Relaxed structures: LiCaCrF6

In LiCaCrF6, the spins of the Cr atoms were started parallel, alternating in sign from one plane of Cr to the next, or absent. The atoms, the lattice and the sizes of the moments relaxed in each state.

LiCaCrF6 (P-31c), spins ferromagnetic, relaxed in PBEsol (VASP):
{"group": "P-31c", "cell": {"a": 5.084, "c": 9.764}, "sites": [["Ca", "2b", 0, 0, 0], ["Cr", "2d", "1/3", "2/3", 0.75], ["F", "12i", 0.0161, 0.3637, 0.6401], ["Li", "2c", "1/3", "2/3", 0.25]]}

LiCaCrF6 (P-31c), spins alternating (0001) planes, relaxed in PBEsol (VASP):
{"group": "P-31c", "cell": {"a": 5.084, "c": 9.765}, "sites": [["Ca", "2b", 0, 0, 0], ["Cr", "2d", "1/3", "2/3", 0.75], ["F", "12i", 0.0161, 0.3637, 0.6402], ["Li", "2c", "1/3", "2/3", 0.25]]}

LiCaCrF6 (P-31c), no spin, relaxed in PBEsol (VASP):
{"group": "P-31c", "cell": {"a": 5.072, "c": 9.769}, "sites": [["Ca", "2b", 0, 0, 0], ["Cr", "2d", "1/3", "2/3", 0.75], ["F", "12i", 0.0174, 0.3641, 0.6404], ["Li", "2c", "1/3", "2/3", 0.25]]}
